Relaxed structures: SrPo

Films of SrPo were cut with (001) or (110) faces. Each has the bulk's composition, and bare surfaces. The in-plane lattice was held at the bulk's, and all atoms relaxed.

The (110) surface of SrPo (Fm-3m), 11.9 Å film, relaxed in HSE06:
10
Lattice="4.8406 0 0 0 6.8457 0 0 0 22.5586" pbc="T T F"
Po 2.42 0 6.361
Sr 2.42 3.423 6.662
Sr 0 0 8.744
Po 0 3.423 8.879
Po 2.42 0 11.279
Sr 2.42 3.423 11.279
Po 0 3.423 13.68
Sr 0 0 13.814
Sr 2.42 3.423 15.896
Po 2.42 0 16.198

The (110) surface of SrPo (Fm-3m), 11.9 Å film, relaxed in PBEsol:
10
Lattice="4.7794 0 0 0 6.759 0 0 0 22.5586" pbc="T T F"
Po 2.39 0 6.42
Sr 2.39 3.38 6.704
Sr 0 0 8.786
Po 0 3.38 8.913
Po 2.39 0 11.279
Sr 2.39 3.38 11.279
Po 0 3.38 13.646
Sr 0 0 13.772
Sr 2.39 3.38 15.855
Po 2.39 0 16.139

The (110) surface of SrPo (Fm-3m), 11.9 Å film, relaxed in r2SCAN:
10
Lattice="4.8487 0 0 0 6.8571 0 0 0 22.5586" pbc="T T F"
Po 2.424 0 6.357
Sr 2.424 3.429 6.651
Sr 0 0 8.744
Po 0 3.429 8.875
Po 2.424 0 11.279
Sr 2.424 3.429 11.279
Po 0 3.429 13.684
Sr 0 0 13.815
Sr 2.424 3.429 15.908
Po 2.424 0 16.201
